Crystal record: Ag2SnSb2 (R-3m)

Ag2SnSb2 was derived from Au2SnSb2 (R-3m) by replacing Au by Ag.

Structure relaxed by r2SCAN in the program VASP. Relaxed separately: PBEsol (VASP) and the machine-learned potential PET-OMat-S.

Computing times, on virtual CPUs of a shared AMD EPYC server
Method | k-points | One run
r2SCAN (VASP) | 11×11×11 | not given
r2SCAN (GPAW) | 11×11×11 | 19 min on 8 CPUs
PBEsol (VASP) | 11×11×11 | not given
rSCAN (VASP) | 11×11×11 | not given
HLE17 (VASP) | 11×11×11 | not given
HSE06 (VASP) | 10×10×10 | not given
PET-OMat-S | n/a | under 1 s on 1 CPU
One run is the wall time to compute the 5-atom cell from scratch, at fixed geometry with those k-points, plus any analysis of its bands, orbitals and charges, which differs between methods. HSE06 (VASP) takes its exact exchange from every second k-point along each axis.

A machine-learned potential finds that this structure, once disturbed, distorts and gains at least 45 meV per atom. The density of states is a broadened average over interpolated bands, and can be 20% or more from the value at the Fermi level itself. The k-mesh alone can make changes of about 3% in the density of states, so its trend here is hardly resolved.

Formation energy (eV/atom): r2SCAN gives 0.175, PBEsol gives 0.109, PET-OMat-S gives 0.135
Volume per atom (Å³): r2SCAN gives 24.61, PBEsol gives 23.70, PET-OMat-S gives 25.13
Density of states at E_F (states/eV per atom): r2SCAN gives 0.47, PBEsol gives 0.48
Highest phonon at Γ (cm⁻¹): PBEsol gives 140, PET-OMat-S gives 124

It has no band gap in r2SCAN. It has none in HSE06 either.

At 0 K, PBEsol finds almost no stiffness against one strain. In r2SCAN it is unstable against its elements.

{"space_group": "R-3m (No. 166, hexagonal axes)", "abc_angstrom": [4.206, 4.206, 24.088], "angles": [90, 90, 120], "sites": [["Sn", "3a", 0, 0, 0], ["Sb", "6c", 0, 0, 0.2052], ["Ag", "6c", 0, 0, 0.3959]]}